Relaxed structures: FeBSi

In FeBSi, every B atom was replaced by C, Al or Ga. Each began in the structure of FeBSi, and the atoms and the lattice relaxed within its symmetry.

FeCSi (C2/m), held on the lattice of FeBSi, spin-polarized, relaxed in PBEsol (GPAW):
{"group": "C2/m", "cell": {"a": 7.079, "b": 3.121, "c": 5.672, "beta": 108.26}, "sites": [["C", "4i", 0.0238, 0.5, 0.3794], ["Fe", "4i", 0.2178, 0, 0.3051], ["Si", "4i", 0.1177, 0, 0.8674]]}
